Relaxed structures: TaMo3N4

The amount of W in TaMo3N4 was varied, by putting it in place of one Mo atom (site 1 of 2) in cells of 32 and 16 atoms. In each cell the atoms and the lattice relaxed.

W substituting for Mo (site 1 of 2) in TaMo3N4 (C2/m), 8.33% W, relaxed in PBEsol:
{"group": "P-1", "cell": {"a": 6.361, "b": 7.538, "c": 7.545, "alpha": 77.27, "beta": 85.3, "gamma": 65.1}, "sites": [["Mo", "1h", 0.5, 0.5, 0.5], ["Mo", "2i", 0.0637, 0.4351, 0.1903], ["Mo", "2i", 0.1864, 0.3152, 0.5601], ["Mo", "2i", 0.2499, 0.7499, 0.75], ["Mo", "2i", 0.3146, 0.1851, 0.9398], ["Mo", "2i", 0.4366, 0.0648, 0.3099], ["N", "2i", 0.0495, 0.6993, 0.9901], ["N", "2i", 0.0762, 0.175, 0.387], ["N", "2i", 0.1746, 0.574, 0.3632], ["N", "2i", 0.1974, 0.0529, 0.7622], ["N", "2i", 0.3007, 0.4472, 0.7394], ["N", "2i", 0.3227, 0.9262, 0.1359], ["N", "2i", 0.4246, 0.3249, 0.1124], ["N", "2i", 0.4498, 0.8028, 0.5107], ["Ta", "2i", 0.1257, 0.8741, 0.3762], ["Ta", "2i", 0.3757, 0.6239, 0.1259], ["W", "1a", 0, 0, 0]]}

W substituting for Mo (site 1 of 2) in TaMo3N4 (C2/m), 16.7% W, relaxed in PBEsol:
16
Lattice="-1.9626 -2.8589 4.5113 1.9628 -2.86 -4.5119 6.199 -1.4299 0.02" pbc="T T T"
Mo 4.558 -2.855 -3.344
N 2.608 -2.862 -2.436
Ta 0.981 -1.43 -2.256
N 5.549 -4.291 -2.071
Mo 3.608 -4.285 -1.138
N 1.635 -4.3 -0.175
N 1.639 -1.418 -0.172
Mo 0 -2.859 0
W 0 0 0
N 4.56 -5.731 0.191
N 4.564 -2.849 0.194
Mo 2.592 -2.864 1.157
N 0.65 -2.857 2.09
Ta -0.981 -1.429 2.256
N 3.591 -4.287 2.455
Mo 1.641 -4.294 3.363
